MgZrCSe (P3m1)

The starting structure is that of InN (P6_3mc), with N replaced by equal parts of C and Se and In replaced by equal parts of Mg and Zr in one ordered arrangement.

The geometry is from PBE (VASP, 520 eV cutoff) under symmetry constraints. Single-point runs followed with G0W0@LDA (ABINIT). Values from r2SCAN+SOC (our DFT code) follow a separate relaxation.

Computing times, on virtual CPUs of a shared Intel Xeon (Granite Rapids) server
Method | k-points | One run
PBE (VASP) | 9×9×5 | not given
r2SCAN+SOC (our DFT code) | 9×9×5 | 1.8 min on 2 CPUs
HSE06@PBE (GPAW) | 5×5×3 | not given
G0W0@LDA (ABINIT) | 4×4×2 | not given
One run is the wall time to compute the 4-atom cell from scratch, at fixed geometry with those k-points, plus any analysis of its bands, orbitals and charges, which differs between methods.

A machine-learned potential finds that this structure, once disturbed, distorts and gains at least 528 meV per atom. The G0W0@LDA k-mesh misses a band edge, which was reached by a step of 0.11 eV along the PBE bands. The formation energy's elemental references include diamond-cubic C. In PBE, the conduction edge lies off the points of symmetry and was only roughly located, which at times puts the electron mass 10% or more off.

The crystal is trigonal (P3m1). Its primitive cell in fractional coordinates:
a, b, c = 3.955, 3.955, 6.581 Å; α, β, γ = 90°, 90°, 120°
C 0.6667 0.3333 0.3714
Mg 0 0 0.4398
Se 0 0 0.8732
Zr 0.6667 0.3333 0.0756

Mg has 3 C at 2.33 Å; Zr has 1 C at 1.95 and 3 Se at 2.64 Å.

At 0 K, PBE finds no imaginary vibration at the zone centre.

Band gap (eV): PBE gives 0.98, G0W0@LDA gives 1.40, r2SCAN+SOC gives 1.22
Formation energy (eV/atom): PBE gives −0.229, r2SCAN+SOC gives −0.368
Volume per atom (Å³): PBE gives 22.29, r2SCAN+SOC gives 22.09
Harmonic-mean electron mass (m_e): PBE gives 0.975
Highest TO phonon at Γ (cm⁻¹): PBE gives 761

In PBE the gap is indirect; the valence edge is mainly C p and Zr d; the conduction edge is mainly Zr d. The machine-learned potential PET-OMAD-S+D3(BJ) disagrees on the formation energy, giving −0.048 eV/atom.